ZrCu2Ge (Fm-3m)

This crystal was modelled from ZrCu2Ga (Fm-3m) by replacing Ga by Ge.

How was it computed?
The geometry is from r2SCAN (our DFT code, 500 eV cutoff) under symmetry constraints. Single-point runs followed with RPA@r2SCAN (VASP). Values from the hybrid HSE06 (our DFT code) and PBEsol (our DFT code) follow a separate relaxation.

Computing times, on virtual CPUs of a shared Intel Xeon server
Method | k-points | One run
r2SCAN (our DFT code) | 11×11×11 | 63 s on 1 CPU
r2SCAN (VASP) | 11×11×11 | not given
PBEsol (our DFT code) | 11×11×11 | 44 s on 1 CPU
r2SCAN (our DFT code, second run) | 11×11×11 | 47 s on 1 CPU
rMS-RPBEl (VASP) | 11×11×11 | not given
HSE06 (our DFT code) | 9×9×9 | 1.7 min on 4 CPUs
RPA@r2SCAN (VASP) | n/a | not given
One run is the wall time to compute the 4-atom cell from scratch, at fixed geometry with those k-points, plus any analysis of its bands, orbitals and charges, which differs between methods. The RPA's time for a cell covers about twenty starts of its program, on the primitive cell and several k-meshes, which count as one run.

A machine-learned potential finds that this structure, once disturbed, distorts and gains at least 248 meV per atom. The RPA's numerical error is about 5 meV per atom in a crystal with a clear gap and 15 in one without, or at times three times that, so it doesn't resolve smaller differences. The Fermi velocity is from interpolated bands, which at times puts it 10 to 20% too low. HSE06 tends to make a metal's bands too wide and its moments too large, so a GGA is often nearer to measurement. The density of states is a broadened average over interpolated bands, and can be 20% or more from the value at the Fermi level itself.

What does the calculation predict?
Property | r2SCAN | HSE06 | PBEsol | RPA@r2SCAN
Formation energy (eV/atom) | −0.120 | −0.146 | −0.166 | −0.120
Volume per atom (Å³) | 14.98 | 15.06 | 14.76 | n/a
Bulk modulus (GPa) | n/a | 126 | n/a | n/a
Density of states at E_F (states/eV per atom) | 0.38 | 0.33 | 0.38 | n/a
Highest phonon at Γ (cm⁻¹) | 194 | 198 | 194 | n/a
Mean Fermi velocity (10⁵ m/s) | 5.6 | 6.4 | 5.3 | n/a

It has no band gap in r2SCAN. It has none in HSE06 either.

What is known of its stability?
At 0 K, r2SCAN finds no imaginary vibration at the zone centre, though PBEsol finds almost no stiffness against one strain.

Where are the atoms?
data_ZrCu2Ge
_symmetry_space_group_name_H-M 'Fm-3m'
_symmetry_Int_Tables_number 225
_cell_length_a 6.211
_cell_length_b 6.211
_cell_length_c 6.211
_cell_angle_alpha 90
_cell_angle_beta 90
_cell_angle_gamma 90
loop_
_atom_site_label
_atom_site_fract_x
_atom_site_fract_y
_atom_site_fract_z
Cu1 0.25 0.25 0.25
Ge1 0 0 0.5
Zr1 0 0 0